Relaxed structures: MoSi2C3

In MoSi2C3, every Mo atom was replaced by Nb or W. Each began in the structure of MoSi2C3, and the atoms and the lattice relaxed within its symmetry.

NbSi2C3 (P3m1), relaxed in PBEsol (VASP):
{"group": "P3m1", "cell": {"a": 3.155, "c": 16.088}, "sites": [["C", "1a", 0, 0, 0.3585], ["C", "1a", 0, 0, 0.8933], ["C", "1b", "1/3", "2/3", 0.0476], ["C", "1b", "1/3", "2/3", 0.7015], ["C", "1c", "2/3", "1/3", 0.2034], ["C", "1c", "2/3", "1/3", 0.5473], ["Nb", "1a", 0, 0, 0.4919], ["Nb", "1b", "1/3", "2/3", 0.8353], ["Si", "1a", 0, 0, 0.0103], ["Si", "1b", "1/3", "2/3", 0.1667], ["Si", "1c", "2/3", "1/3", 0.3226], ["Si", "1c", "2/3", "1/3", 0.6678]]}

WSi2C3 (P3m1), relaxed in PBEsol (VASP):
{"group": "P3m1", "cell": {"a": 3.084, "c": 16.247}, "sites": [["C", "1a", 0, 0, 0.3603], ["C", "1a", 0, 0, 0.894], ["C", "1b", "1/3", "2/3", 0.0496], ["C", "1b", "1/3", "2/3", 0.701], ["C", "1c", "2/3", "1/3", 0.2048], ["C", "1c", "2/3", "1/3", 0.5469], ["Si", "1a", 0, 0, 0.0112], ["Si", "1b", "1/3", "2/3", 0.1667], ["Si", "1c", "2/3", "1/3", 0.322], ["Si", "1c", "2/3", "1/3", 0.6682], ["W", "1a", 0, 0, 0.4891], ["W", "1b", "1/3", "2/3", 0.8324]]}
